MgZrPd2 (I4mm)

This crystal was built from MgZrPd2 (P4/mmm) by rearranging the Mg and Zr atoms into a pattern of space group I4mm.

VASP relaxed the cell in r2SCAN, with PBE PAW potentials (Mg, Zr_sv, Pd), a 450 eV cutoff, Gaussian smearing of 0.1 eV. That geometry also served for r2SCAN-L (VASP). A copy was also relaxed with PBEsol (VASP) and the machine-learned potential MACE-MPA-0.

Computing times, on virtual CPUs of a shared AMD EPYC server
Method | k-points | One run
r2SCAN (VASP) | 6×6×6 | 3.5 min on 8 CPUs
PBEsol (VASP) | 6×6×6 | 2.9 min on 4 CPUs
r2SCAN-L (VASP) | 6×6×6 | 4 min on 6 CPUs
MACE-MPA-0 | n/a | under 1 s on 1 CPU
One run is the wall time to compute the 16-atom cell from scratch, at fixed geometry with those k-points, plus any analysis of its bands, orbitals and charges, which differs between methods.

r2SCAN-L is an orbital-free form of r2SCAN, which takes the density's Laplacian in place of the kinetic energy density. The density of states is a broadened average over interpolated bands, and can be 20% or more from the value at the Fermi level itself.

The crystal is tetragonal, I4mm (No. 107), with a = 6.542 Å, c = 13.118 Å. Its sites are Mg 2a (0, 0, 0.0057), 4b (0, 1/2, 0.5000), 2a (0, 0, 0.2472); Zr 2a (0, 0, 0.4955), 4b (0, 1/2, 0.2495), 2a (0, 0, 0.7534); Pd 8c (0.260, 0.260, 0.1257), 8c (0.252, 0.252, 0.3741).

Property | r2SCAN | PBEsol | MACE-MPA-0 | r2SCAN-L
Formation energy (eV/atom) | −0.683 | −0.661 | −0.672 | n/a
Volume per atom (Å³) | 17.54 | 17.20 | 17.78 | n/a
Bulk modulus (GPa) | n/a | n/a | 91 | n/a
Density of states within 0.4 eV of E_F (states/eV per atom) | 0.61 | 0.68 | n/a | 0.68

It has no band gap in r2SCAN, and the states at the Fermi level are mainly Pd d and Zr d.

At 0 K, MACE-MPA-0 finds no imaginary vibration in a supercell of 64 atoms.